Relaxed structures: Ag2PbSnS4

In Ag2PbSnS4, every Pb atom was replaced by Sr or Ba. Each began in the structure of Ag2PbSnS4, and the atoms and the lattice relaxed within its symmetry.

Ag2PbSnS4 (C2/m), relaxed in r2SCAN (VASP):
{"group": "C2/m", "cell": {"a": 12.713, "b": 3.898, "c": 6.941, "beta": 101.53}, "sites": [["Ag", "4i", 0.2442, 0, 0.2456], ["Pb", "2b", 0, 0.5, 0], ["S", "4i", 0.1242, 0.5, 0.3956], ["S", "4i", 0.1316, 0, 0.85], ["Sn", "2c", 0, 0, 0.5]]}

Ag2PbSnS4 (C2/m), relaxed in LDA (SIESTA):
{"group": "C2/m", "cell": {"a": 12.358, "b": 3.867, "c": 6.784, "beta": 101.03}, "sites": [["Ag", "4i", 0.2447, 0, 0.2465], ["Pb", "2b", 0, 0.5, 0], ["S", "4i", 0.1318, 0.5, 0.3916], ["S", "4i", 0.1373, 0, 0.8626], ["Sn", "2c", 0, 0, 0.5]]}

Ag2SrSnS4 (C2/m), unstable to distortion according to a learned potential, relaxed in PBEsol (VASP):
{"group": "C2/m", "cell": {"a": 12.161, "b": 3.917, "c": 7.037, "beta": 101.47}, "sites": [["Ag", "4i", 0.2447, 0, 0.247], ["S", "4i", 0.1272, 0.5, 0.3946], ["S", "4i", 0.1356, 0, 0.8431], ["Sn", "2c", 0, 0, 0.5], ["Sr", "2b", 0, 0.5, 0]]}

Ag2SrSnS4 (C2/m), unstable to distortion according to a learned potential, relaxed in LDA (SIESTA):
{"group": "C2/m", "cell": {"a": 12.045, "b": 3.915, "c": 6.954, "beta": 101.93}, "sites": [["Ag", "4i", 0.2425, 0, 0.2418], ["S", "4i", 0.1306, 0.5, 0.3972], ["S", "4i", 0.1378, 0, 0.8519], ["Sn", "2c", 0, 0, 0.5], ["Sr", "2b", 0, 0.5, 0]]}

Ag2BaSnS4 (C2/m), unstable to distortion according to a learned potential, relaxed in PBEsol (VASP):
{"group": "C2/m", "cell": {"a": 11.885, "b": 3.927, "c": 7.677, "beta": 99.85}, "sites": [["Ag", "4i", 0.2482, 0.5, 0.7171], ["Ba", "2b", 0, 0.5, 0], ["S", "4i", 0.1248, 0.5, 0.3869], ["S", "4i", 0.1375, 0, 0.8094], ["Sn", "2c", 0, 0, 0.5]]}

Ag2BaSnS4 (C2/m), unstable to distortion according to a learned potential, relaxed in LDA (SIESTA):
{"group": "C2/m", "cell": {"a": 11.743, "b": 3.964, "c": 7.438, "beta": 102.34}, "sites": [["Ag", "4i", 0.2461, 0, 0.2625], ["Ba", "2b", 0, 0.5, 0], ["S", "4i", 0.1298, 0.5, 0.3975], ["S", "4i", 0.1451, 0, 0.8311], ["Sn", "2c", 0, 0, 0.5]]}

Ag2BaSnS4 (C2/m), held on the lattice of Ag2PbSnS4, relaxed in r2SCAN (VASP):
{"group": "C2/m", "cell": {"a": 12.711, "b": 3.898, "c": 6.942, "beta": 101.5}, "sites": [["Ag", "4i", 0.2399, 0, 0.2431], ["Ba", "2b", 0, 0.5, 0], ["S", "4i", 0.125, 0.5, 0.4068], ["S", "4i", 0.1394, 0, 0.8364], ["Sn", "2c", 0, 0, 0.5]]}

Ag2BaSnS4 (C2/m), held on the lattice of Ag2PbSnS4, relaxed in PBEsol (VASP):
{"group": "C2/m", "cell": {"a": 12.473, "b": 3.872, "c": 6.808, "beta": 101.05}, "sites": [["Ag", "4i", 0.239, 0, 0.2424], ["Ba", "2b", 0, 0.5, 0], ["S", "4i", 0.1307, 0.5, 0.4057], ["S", "4i", 0.1441, 0, 0.8458], ["Sn", "2c", 0, 0, 0.5]]}

Ag2BaSnS4 (C2/m), held on the lattice of Ag2PbSnS4, relaxed in LDA (SIESTA):
{"group": "C2/m", "cell": {"a": 12.356, "b": 3.868, "c": 6.786, "beta": 101.06}, "sites": [["Ag", "4i", 0.2383, 0, 0.2415], ["Ba", "2b", 0, 0.5, 0], ["S", "4i", 0.1331, 0.5, 0.406], ["S", "4i", 0.1459, 0, 0.8493], ["Sn", "2c", 0, 0, 0.5]]}
